Ta2V2GeSi (P4mm)

The starting structure is a calculated one from the Open Quantum Materials Database.

Method
We optimised the atoms and lattice with plane-wave r2SCAN in our DFT code, keeping the symmetry. For comparison we relaxed it with the hybrid HSE06 (our DFT code).

Computing times, on virtual CPUs of a shared AMD EPYC server
Method | k-points | One run
r2SCAN (our DFT code) | 11×11×6 | 52 s on 1 CPU
LAK (VASP) | 11×11×6 | not given
r2SCAN-L (VASP) | 11×11×6 | not given
HSEsol (our DFT code) | 9×9×5 | 51 s on 4 CPUs
HSE06 (our DFT code) | 9×9×5 | 58 s on 4 CPUs
PBEsol+DMFT (w2dynamics) | 14×14×8 | not given
One run is the wall time to compute the 6-atom cell from scratch, at fixed geometry with those k-points, plus any analysis of its bands, orbitals and charges, which differs between methods. DMFT's k-points and times are for primitive cells, which can have fewer atoms, and one run covers its bands and all the iterations of its loop.

The plasma energy is the unscreened one, from the bands' slopes on the Fermi surface, which was sampled on a fine grid of its own, and not on the k-mesh. It is not the plasmon's energy, which is shifted by transitions between bands. Among metals that have been measured, Drude fits to optical data mostly come within 10% of such values for simple and noble metals. They are up to about 40% lower for transition metals and their compounds, and lower still for strongly correlated ones. The mean over directions is a root mean square. Spin-orbit coupling can matter with Ta: in tests on metals with 5d elements, it lowered the plasma energy by 5% typically and 17% at most. The product ρλ of resistivity and mean free path follows from the Fermi surface alone, which was sampled on a fine grid of its own, and not on the k-mesh. It assumes one mean free path λ for all electrons, and gives neither ρ nor λ by itself. The smaller it is, the less resistivity a thin film's or wire's surfaces add. As a guide to real films it is rough: among metals that have been measured, fits to resistivity against thickness match it for some, and are larger for most, at times tenfold. The mean over directions is a harmonic one. Spin-orbit coupling can matter with Ta: in tests on W and Pt, it raised ρλ by 10 to 25%. HSE06 tends to make a metal's bands too wide and its moments too large, so a GGA is often nearer to measurement.

Properties
Method | Formation energy (eV/atom) | Volume per atom (Å³) | Drude plasma energy (mean over directions), in eV | Resistivity times mean free path, ρλ (mean over directions), in 10⁻¹⁶ Ω m²
r2SCAN | −0.532 | 14.83 | 3.91 | 14.4
HSE06 | −0.635 | 14.74 | n/a | n/a

It has no band gap in r2SCAN, and the states at the Fermi level are mainly V d and Ta d. It has none in HSEsol or HSE06 either. Dynamical mean-field theory (PBEsol+DMFT in w2dynamics; U = 4.9 eV and J = 0.64 eV on V d) describes the paramagnet at 600 K. Such results depend on U and J. The paramagnet is a Fermi liquid. It has a mass enhancement of 1.1 and no large unscreened d moment.

Stability
At 0 K, PBEsol in our DFT code finds it unstable against strain, though HSE06 finds no imaginary vibration at the zone centre.

Structure
The crystal is tetragonal (P4mm). Its primitive cell in JSON:
{"lattice_angstrom": [[3.5592, 0.0, 0.0], [0.0, 3.5592, 0.0], [0.0, 0.0, 7.0248]], "species": ["Si", "V", "V", "Ge", "Ta", "Ta"], "fractional": [[0.5, 0.5, 0.8991], [0.5, 0.0, 0.6479], [0.0, 0.5, 0.6479], [0.0, 0.0, 0.3852], [0.0, 0.0, 0.0009], [0.5, 0.5, 0.2743]]}